Computed properties of TaRu2Ag (Fm-3m)

This crystal was modelled from TiRu2Ag (Fm-3m; itself made from TiRu2Al by substitution) by replacing Ti by Ta.

How was it computed?
PBE: plane-wave DFT (VASP), gave the structure
SevenNet-l3i5: machine-learned potential, relaxed for itself

Computing times, on virtual CPUs of a shared server
Method | k-points | One run
PBE (VASP) | 10×10×10 | not given
rSCAN (Quantum ESPRESSO) | 10×10×10 | 7 min on 4 CPUs
SevenNet-l3i5 | n/a | under 1 s on 1 CPU
One run is the wall time to compute the 4-atom cell from scratch, at fixed geometry with those k-points, plus any analysis of its bands, orbitals and charges, which differs between methods.

A machine-learned potential finds that this structure, once disturbed, distorts and gains at least 26 meV per atom. The density of states is a broadened average over interpolated bands, and can be 20% or more from the value at the Fermi level itself. The Fermi velocity is from interpolated bands, which at times puts it 10 to 20% too low.

Where are the atoms?
The crystal is cubic, Fm-3m (No. 225), with a = 6.305 Å. Its sites are Ta 4b (0, 0, 1/2); Ru 8c (1/4, 1/4, 1/4); Ag 4a (0, 0, 0).

What is known of its stability?
At 0 K, SevenNet-l3i5 finds no imaginary vibration in a supercell of 32 atoms. In PBE it is unstable against its elements.

What does the calculation predict?
Formation energy (eV/atom): PBE gives 0.134, SevenNet-l3i5 gives 0.013
Volume per atom (Å³): PBE gives 15.67, SevenNet-l3i5 gives 15.95
Bulk modulus (GPa): SevenNet-l3i5 gives 232
Density of states at E_F (states/eV per atom): PBE gives 1.37
Mean Fermi velocity (10⁵ m/s): PBE gives 2.8

It has no band gap in PBE, and the states at the Fermi level are mainly Ru d.